Relaxed structures: GaAlPSb

In GaAlPSb, one Ga atom in 7 was replaced by Ge, Sn or Pb. All runs used one cell of 28 atoms, in which the atoms and the lattice relaxed.

Ge substituting for Ga in GaAlPSb (R3m), 1 in 7, relaxed in PBEsol (VASP):
{"group": "R3", "cell": {"a": 10.776, "c": 20.544}, "sites": [["Al", "3a", 0, 0, 0.8508], ["Al", "9b", 0.0474, 0.8094, 0.517], ["Al", "9b", 0.1426, 0.4295, 0.8508], ["Ga", "9b", 0.0447, 0.8076, 0.3964], ["Ga", "9b", 0.1482, 0.4305, 0.7301], ["Ge", "3a", 0, 0, 0.7278], ["P", "3a", 0, 0, 0.2196], ["P", "9b", 0.0482, 0.81, 0.8843], ["P", "9b", 0.1438, 0.43, 0.2192], ["Sb", "3a", 0, 0, 0.3445], ["Sb", "9b", 0.0511, 0.8123, 0.0098], ["Sb", "9b", 0.1393, 0.4249, 0.3448]]}

Sn substituting for Ga in GaAlPSb (R3m), 1 in 7, relaxed in PBEsol (VASP):
{"group": "R3", "cell": {"a": 10.825, "c": 20.675}, "sites": [["Al", "3a", 0, 0, 0.2843], ["Al", "9b", 0.0471, 0.2372, 0.9595], ["Al", "9b", 0.143, 0.7154, 0.2928], ["Ga", "9b", 0.0467, 0.2348, 0.0798], ["Ga", "9b", 0.1413, 0.7098, 0.413], ["P", "3a", 0, 0, 0.9234], ["P", "9b", 0.0483, 0.2383, 0.5922], ["P", "9b", 0.1422, 0.7151, 0.9231], ["Sb", "3a", 0, 0, 0.7985], ["Sb", "9b", 0.0512, 0.2529, 0.4679], ["Sb", "9b", 0.1424, 0.7133, 0.7985], ["Sn", "3a", 0, 0, 0.4132]]}

Pb substituting for Ga in GaAlPSb (R3m), 1 in 7, relaxed in PBEsol (VASP):
{"group": "R3", "cell": {"a": 10.839, "c": 20.719}, "sites": [["Al", "3a", 0, 0, 0.8641], ["Al", "9b", 0.0493, 0.8102, 0.5162], ["Al", "9b", 0.1431, 0.4295, 0.8494], ["Ga", "9b", 0.0435, 0.8085, 0.3961], ["Ga", "9b", 0.1436, 0.4312, 0.7292], ["P", "3a", 0, 0, 0.219], ["P", "9b", 0.0485, 0.8081, 0.887], ["P", "9b", 0.1435, 0.428, 0.2166], ["Pb", "3a", 0, 0, 0.7334], ["Sb", "3a", 0, 0, 0.3439], ["Sb", "9b", 0.0453, 0.8081, 0.0116], ["Sb", "9b", 0.1306, 0.4117, 0.3404]]}
